Crystal record: Cu2HgSnSe3S (Cm)

This crystal was built from Cu2HgSnSe4 (I-42m) by replacing 25% of the Se by S in an ordered pattern.

The geometry is from r2SCAN (VASP, 500 eV cutoff) under symmetry constraints. Values from the hybrid HSE06 (VASP) and PBEsol (GPAW) follow a separate relaxation.

Computing times, on virtual CPUs of a shared AMD EPYC server
Method | k-points | One run
r2SCAN (VASP) | 6×6×6 | not given
PBEsol (GPAW) | 6×6×6 | 3.2 min on 4 CPUs
LAK (VASP) | 6×6×6 | not given
HSE12 (VASP) | 4×4×4 | not given
HSE06 (VASP) | 3×3×3 | not given
One run is the wall time to compute the 8-atom cell from scratch, at fixed geometry with those k-points, plus any analysis of its bands, orbitals and charges, which differs between methods. Semilocal runs correct the energies, forces and stresses of HSE06 (VASP) for a coarse k-mesh, and a single run's time leaves them out.

Spin-orbit coupling is left out of the properties listed below, though the crystal holds Hg. The formation energy's elemental references include the S8 molecule. The HSE06 k-mesh is coarse, which can put its gap about 0.1 eV off.

data_Cu2HgSnSe3S
_symmetry_space_group_name_H-M 'Cm'
_symmetry_Int_Tables_number 8
_cell_length_a 8.187
_cell_length_b 8.204
_cell_length_c 6.979
_cell_angle_alpha 90
_cell_angle_beta 125.6
_cell_angle_gamma 90
loop_
_atom_site_label
_atom_site_fract_x
_atom_site_fract_y
_atom_site_fract_z
Cu1 0.0038 0.2645 0.5104
S1 0.6011 0 0.7207
Se1 0.1146 0 0.7089
Se2 0.1407 0.2573 0.2818
Sn1 0.502 0 0.9939
Hg1 0.9933 0 0.9922

Cu has 1 S at 2.27 and 3 Se at 2.43 to 2.45 Å; Sn has 1 S at 2.47 and 3 Se at 2.58 Å; Hg has 1 S at 2.61 and 3 Se at 2.68 Å.

Property | Method and value
Band gap (eV) | r2SCAN gives 0.00, HSE06 gives 0.52, PBEsol gives 0.00
Formation energy (eV/atom) | r2SCAN gives −0.346, HSE06 gives −0.392, PBEsol gives −0.285
Volume per atom (Å³) | r2SCAN gives 23.82, HSE06 gives 24.02, PBEsol gives 23.39
Harmonic-mean electron mass (m_e) | HSE06 gives 0.069

It has no band gap in r2SCAN.

At 0 K, the machine-learned potential MACE-MPA-0 finds no imaginary vibration in a supercell of 64 atoms.